Relaxed structures: ScMnFe4

In ScMnFe4, one Fe atom in 16 was replaced by Al, Ru or Os. All runs used one cell of 24 atoms, in which the atoms and the lattice relaxed.

ScMnFe4 (F-43m), spin-polarized, relaxed in PBEsol:
{"group": "F-43m", "cell": {"a": 6.69}, "sites": [["Fe", "16e", 0.1244, 0.1244, 0.3756], ["Mn", "4d", 0.25, 0.25, 0.75], ["Sc", "4a", 0, 0, 0]]}

ScMnFe4 (F-43m), spin-polarized, relaxed in r2SCAN+rVV10:
{"group": "F-43m", "cell": {"a": 6.919}, "sites": [["Fe", "16e", 0.1249, 0.1249, 0.3751], ["Mn", "4d", 0.25, 0.25, 0.75], ["Sc", "4a", 0, 0, 0]]}

ScMnFe4 (F-43m), spin-polarized, relaxed in HSE06:
{"group": "F-43m", "cell": {"a": 7.147}, "sites": [["Fe", "16e", 0.1255, 0.1255, 0.3745], ["Mn", "4d", 0.25, 0.25, 0.75], ["Sc", "4a", 0, 0, 0]]}

ScMnFe4 (F-43m), spin-polarized, relaxed in HSE12s:
{"group": "F-43m", "cell": {"a": 7.314}, "sites": [["Fe", "16e", 0.1246, 0.1246, 0.3754], ["Mn", "4d", 0.25, 0.25, 0.75], ["Sc", "4a", 0, 0, 0]]}

Al substituting for Fe in ScMnFe4 (F-43m), 1 in 16, spin-polarized, relaxed in r2SCAN:
{"group": "R3m", "cell": {"a": 9.828, "c": 12.083}, "sites": [["Al", "3a", 0, 0, 0.6246], ["Fe", "9b", 0.0011, 0.5005, 0.6248], ["Fe", "9b", 0.0846, 0.1693, 0.7955], ["Fe", "9b", 0.1683, 0.0842, 0.4551], ["Fe", "18c", 0.0819, 0.4149, 0.7915], ["Mn", "3a", 0, 0, 0.25], ["Mn", "9b", 0.1682, 0.3365, 0.5818], ["Sc", "3a", 0, 0, 0.0022], ["Sc", "9b", 0.0052, 0.5026, 0.0009]]}

Al substituting for Fe in ScMnFe4 (F-43m), 1 in 16, spin-polarized, relaxed in PBEsol:
{"group": "R3m", "cell": {"a": 9.468, "c": 11.674}, "sites": [["Al", "3a", 0, 0, 0.6243], ["Fe", "9b", 0.0007, 0.5004, 0.624], ["Fe", "9b", 0.0838, 0.1676, 0.7969], ["Fe", "9b", 0.1662, 0.0831, 0.4533], ["Fe", "18c", 0.0837, 0.4161, 0.7919], ["Mn", "3a", 0, 0, 0.2489], ["Mn", "9b", 0.1668, 0.3336, 0.583], ["Sc", "3a", 0, 0, 0.0014], ["Sc", "9b", 0.0034, 0.5017, 0.0007]]}

Al substituting for Fe in ScMnFe4 (F-43m), 1 in 16, spin-polarized, relaxed in r2SCAN+rVV10:
{"group": "R3m", "cell": {"a": 9.788, "c": 12.037}, "sites": [["Al", "3a", 0, 0, 0.6246], ["Fe", "9b", 0.0009, 0.5005, 0.6247], ["Fe", "9b", 0.0846, 0.1691, 0.7954], ["Fe", "9b", 0.1682, 0.0841, 0.4551], ["Fe", "18c", 0.0821, 0.415, 0.7916], ["Mn", "3a", 0, 0, 0.2499], ["Mn", "9b", 0.1682, 0.3365, 0.5819], ["Sc", "3a", 0, 0, 0.0021], ["Sc", "9b", 0.0051, 0.5026, 0.0009]]}

Al substituting for Fe in ScMnFe4 (F-43m), 1 in 16, spin-polarized, relaxed in HSE06:
{"group": "R3m", "cell": {"a": 10.09, "c": 12.532}, "sites": [["Al", "3a", 0, 0, 0.6257], ["Fe", "9b", 0.0845, 0.169, 0.7953], ["Fe", "9b", 0.1671, 0.3343, 0.9592], ["Fe", "9b", 0.1676, 0.0838, 0.455], ["Fe", "18c", 0.0011, 0.2518, 0.1243], ["Mn", "3a", 0, 0, 0.2527], ["Mn", "9b", 0.1677, 0.3355, 0.5847], ["Sc", "3a", 0, 0, 0.9971], ["Sc", "9b", 0.0052, 0.5026, 0.9988]]}

Al substituting for Fe in ScMnFe4 (F-43m), 1 in 16, spin-polarized, relaxed in HSE12s (doubtful):
{"group": "R3m", "cell": {"a": 10.366, "c": 12.803}, "sites": [["Al", "3a", 0, 0, 0.6261], ["Fe", "9b", 0.0826, 0.1651, 0.7969], ["Fe", "9b", 0.1657, 0.0829, 0.4574], ["Fe", "9b", 0.1698, 0.3397, 0.9574], ["Fe", "18c", 0.0783, 0.4116, 0.7892], ["Mn", "3a", 0, 0, 0.2495], ["Mn", "9b", 0.0025, 0.5012, 0.2499], ["Sc", "3a", 0, 0, 0.0001], ["Sc", "9b", 0.0002, 0.5001, 0.0015]]}

Ru substituting for Fe in ScMnFe4 (F-43m), 1 in 16, spin-polarized, relaxed in r2SCAN:
{"group": "R3m", "cell": {"a": 9.807, "c": 12.039}, "sites": [["Fe", "9b", 0.0008, 0.5004, 0.625], ["Fe", "9b", 0.0844, 0.1688, 0.7949], ["Fe", "9b", 0.1679, 0.0839, 0.4551], ["Fe", "18c", 0.0831, 0.4159, 0.7916], ["Mn", "3a", 0, 0, 0.2502], ["Mn", "9b", 0.1682, 0.3363, 0.5829], ["Ru", "3a", 0, 0, 0.6242], ["Sc", "3a", 0, 0, 0.0021], ["Sc", "9b", 0.001, 0.5005, 0.0001]]}

Ru substituting for Fe in ScMnFe4 (F-43m), 1 in 16, spin-polarized, relaxed in PBEsol:
{"group": "R3m", "cell": {"a": 9.487, "c": 11.736}, "sites": [["Fe", "9b", 0.0002, 0.5001, 0.6245], ["Fe", "9b", 0.0845, 0.1689, 0.7953], ["Fe", "9b", 0.1677, 0.0839, 0.4554], ["Fe", "18c", 0.084, 0.4164, 0.7921], ["Mn", "3a", 0, 0, 0.2501], ["Mn", "9b", 0.1673, 0.3346, 0.5823], ["Ru", "3a", 0, 0, 0.6248], ["Sc", "3a", 0, 0, 0.001], ["Sc", "9b", 0.0023, 0.5011, 0.9998]]}

Ru substituting for Fe in ScMnFe4 (F-43m), 1 in 16, spin-polarized, relaxed in r2SCAN+rVV10:
{"group": "R3m", "cell": {"a": 9.748, "c": 11.978}, "sites": [["Fe", "9b", 0.0006, 0.5003, 0.6249], ["Fe", "9b", 0.0844, 0.1687, 0.7947], ["Fe", "9b", 0.1678, 0.0839, 0.4554], ["Fe", "18c", 0.0832, 0.416, 0.7917], ["Mn", "3a", 0, 0, 0.2501], ["Mn", "9b", 0.168, 0.336, 0.5829], ["Ru", "3a", 0, 0, 0.6242], ["Sc", "3a", 0, 0, 0.0019], ["Sc", "9b", 0.0012, 0.5006, 0]]}

Ru substituting for Fe in ScMnFe4 (F-43m), 1 in 16, spin-polarized, relaxed in HSE06:
{"group": "R3m", "cell": {"a": 10.105, "c": 12.442}, "sites": [["Fe", "9b", 0.0838, 0.1676, 0.7951], ["Fe", "9b", 0.167, 0.3341, 0.9592], ["Fe", "9b", 0.1683, 0.0841, 0.4572], ["Fe", "18c", 0.0005, 0.2495, 0.1248], ["Mn", "3a", 0, 0, 0.2498], ["Mn", "9b", 0.0018, 0.5009, 0.2503], ["Ru", "3a", 0, 0, 0.6245], ["Sc", "3a", 0, 0, 0.9995], ["Sc", "9b", 0.1694, 0.3389, 0.3308]]}

Ru substituting for Fe in ScMnFe4 (F-43m), 1 in 16, spin-polarized, relaxed in HSE12s (doubtful):
{"group": "R3m", "cell": {"a": 10.36, "c": 12.707}, "sites": [["Fe", "9b", 0.0817, 0.1633, 0.7941], ["Fe", "9b", 0.1661, 0.083, 0.4602], ["Fe", "9b", 0.1696, 0.3391, 0.9582], ["Fe", "18c", 0, 0.2534, 0.1221], ["Mn", "3a", 0, 0, 0.2518], ["Mn", "9b", 0.0048, 0.5024, 0.2495], ["Ru", "3a", 0, 0, 0.6269], ["Sc", "3a", 0, 0, 0.0043], ["Sc", "9b", 0.1695, 0.3391, 0.3328]]}

Os substituting for Fe in ScMnFe4 (F-43m), 1 in 16, spin-polarized, relaxed in r2SCAN:
{"group": "R3m", "cell": {"a": 9.782, "c": 12.04}, "sites": [["Fe", "9b", 0.0007, 0.5003, 0.6248], ["Fe", "9b", 0.0843, 0.1686, 0.794], ["Fe", "9b", 0.1679, 0.084, 0.4562], ["Fe", "18c", 0.0833, 0.4161, 0.7916], ["Mn", "3a", 0, 0, 0.25], ["Mn", "9b", 0.1668, 0.3337, 0.5832], ["Os", "3a", 0, 0, 0.6244], ["Sc", "3a", 0, 0, 0.0013], ["Sc", "9b", 0.0022, 0.5011, 0.0001]]}

Os substituting for Fe in ScMnFe4 (F-43m), 1 in 16, spin-polarized, relaxed in PBEsol:
{"group": "R3m", "cell": {"a": 9.496, "c": 11.741}, "sites": [["Fe", "9b", 0.0003, 0.5001, 0.6244], ["Fe", "9b", 0.0847, 0.1694, 0.7949], ["Fe", "9b", 0.1684, 0.0842, 0.456], ["Fe", "18c", 0.0842, 0.4166, 0.792], ["Mn", "3a", 0, 0, 0.25], ["Mn", "9b", 0.0007, 0.5003, 0.2489], ["Os", "3a", 0, 0, 0.6252], ["Sc", "3a", 0, 0, 0.0003], ["Sc", "9b", 0.0039, 0.5019, 0]]}

Os substituting for Fe in ScMnFe4 (F-43m), 1 in 16, spin-polarized, relaxed in r2SCAN+rVV10:
{"group": "R3m", "cell": {"a": 9.723, "c": 11.988}, "sites": [["Fe", "9b", 0.0006, 0.5003, 0.6247], ["Fe", "9b", 0.0843, 0.1686, 0.794], ["Fe", "9b", 0.168, 0.084, 0.4563], ["Fe", "18c", 0.0834, 0.4162, 0.7917], ["Mn", "3a", 0, 0, 0.25], ["Mn", "9b", 0.1668, 0.3336, 0.583], ["Os", "3a", 0, 0, 0.6245], ["Sc", "3a", 0, 0, 0.0012], ["Sc", "9b", 0.0025, 0.5012, 0]]}

Os substituting for Fe in ScMnFe4 (F-43m), 1 in 16, spin-polarized, relaxed in HSE12s (doubtful):
{"group": "R3m", "cell": {"a": 10.352, "c": 12.746}, "sites": [["Fe", "9b", 0.0818, 0.1636, 0.7945], ["Fe", "9b", 0.1668, 0.0834, 0.4598], ["Fe", "9b", 0.1694, 0.3388, 0.9586], ["Fe", "18c", 0.0807, 0.4136, 0.7888], ["Mn", "3a", 0, 0, 0.2526], ["Mn", "9b", 0.0067, 0.5034, 0.25], ["Os", "3a", 0, 0, 0.6259], ["Sc", "3a", 0, 0, 0.0039], ["Sc", "9b", 0.1709, 0.3417, 0.3319]]}
